Magnetic moments of LiNiPtO4 (Pmc21)

The starting structure is that of LiFeSnO4 (Pmc21), with Fe replaced by Ni, and Sn replaced by Pt.

Method
VASP relaxed the atoms and the lattice in PBE+U, with PBE PAW potentials (Li_sv, O, Ni_pv, Pt), a 520 eV cutoff, Gaussian smearing of 0.05 eV, U = 6.2 eV on Ni d and 8×5×3 k-points along the computed cell's own vectors. r2SCAN was run once at that geometry, with no U, from the same starting spins. The spins are collinear and spin–orbit coupling is left out, so no moment has an orbital part. An atom's moment is the part within a sphere round it, so the atoms' moments needn't add up to the cell's. In a test, such moments on V to Ni lay typically 0.2 to 0.4 μB from measured ordered moments. In a test, a search of spin orders like the one below ended with antiparallel spins for three in four known antiferromagnets, and with parallel ones for seven in eight ferromagnets.

Computing times, on virtual CPUs of a shared server
Method | k-points | Work | Runs | Total CPU time
PBE+U (VASP) | 8×5×3 | 1 cell of 14 atoms, relaxed | 14 | 9.9 h
r2SCAN (VASP) | 8×5×3 | 1 cell of 14 atoms, fixed geometry | 1 | 28 min
A total includes any relaxation, mostly from another method's geometry, and further runs for band edges, spin states, other properties or references, whose cells and meshes can differ.

In a metal, r2SCAN tends to overstate moments. The PBE+U formation energy is against the pure elements, each relaxed by the same method but with no U on Ni. It includes the fitted corrections of Wang et al. (2021) that the Materials Project uses: −0.687 eV for each O and −2.541 eV for each Ni. In a test on known compounds, such values lay typically 0.05 eV per atom from measured enthalpies, and over 0.18 in one case of ten. It doesn't show whether the crystal is stable against other compounds.

Results
Net spin moment of the 14-atom cell: PBE+U gives 2.08 μB, r2SCAN gives 3.65 μB
Formation energy: PBE+U gives −1.339 eV/atom
Volume: PBE+U gives 10.47 Å³ per atom

In PBE+U the state given has parallel spins, and no gap or one of under 0.1 eV. Its spins started with sizes of 3 μB on Ni. The crystal was first relaxed from a start with parallel spins, and two other patterns of signs were then tried at that geometry. The first state is the one given. The nearest other had antiparallel spins that cancel, and lay 20 meV per atom of Ni above it. An order that wasn't tried may lie lower. The relaxation kept the symmetry of the atoms and their starting spins. Any distortions of under 0.02 Å were then averaged out. r2SCAN reached another spin state than PBE+U did.

Structure
The crystal is orthorhombic, Pmc21 (No. 26), with a = 3.041 Å, b = 4.969 Å, c = 9.705 Å. These and the sites are of the conventional cell, and the computed one has 14 atoms.

Element | Site | Position | Spin moment in PBE+U (μB) | Spin moment in r2SCAN (μB)
Li | 2b | 1/2, 0.2161, 0.9346 | 0.00 | 0.00
O | 2a | 0, 0.0581, 0.4517 | −0.06 | 0.04
O | 2a | 0, 0.5198, 0.3014 | −0.12 | 0.00
O | 2b | 1/2, 0.5322, 0.0508 | −0.02 | 0.12
O | 2b | 1/2, 0.0403, 0.7067 | −0.10 | 0.11
Ni | 2b | 1/2, 0.2716, 0.3518 | 1.69 | 1.45
Pt | 2a | 0, 0.7429, 0.1320 | −0.29 | 0.07